Relaxed structures: Ge3Si2C3

In Ge3Si2C3, every Ge atom was replaced by Sn or Pb. Each began in the structure of Ge3Si2C3, and the atoms and the lattice relaxed within its symmetry.

Ge3Si2C3 (Amm2), unstable to distortion according to a learned potential, relaxed in PBE (VASP):
{"group": "Amm2", "cell": {"a": 3.336, "b": 5.785, "c": 12.172}, "sites": [["C", "2b", 0.5, 0, 0.3293], ["C", "4e", 0.5, 0.2232, 0.2659], ["Ge", "2b", 0.5, 0, 0.8673], ["Ge", "4d", 0, 0.2178, 0.6678], ["Si", "2a", 0, 0, 0.0099], ["Si", "2a", 0, 0, 0.4261]]}

Sn3Si2C3 (Amm2), held on the lattice of Ge3Si2C3, relaxed in PBE (VASP):
{"group": "Amm2", "cell": {"a": 3.336, "b": 5.785, "c": 12.173}, "sites": [["C", "2b", 0.5, 0, 0.3367], ["C", "4e", 0.5, 0.2071, 0.2688], ["Si", "2a", 0, 0, 0.0068], ["Si", "2a", 0, 0, 0.4328], ["Sn", "2b", 0.5, 0, 0.8664], ["Sn", "4d", 0, 0.2283, 0.6599]]}
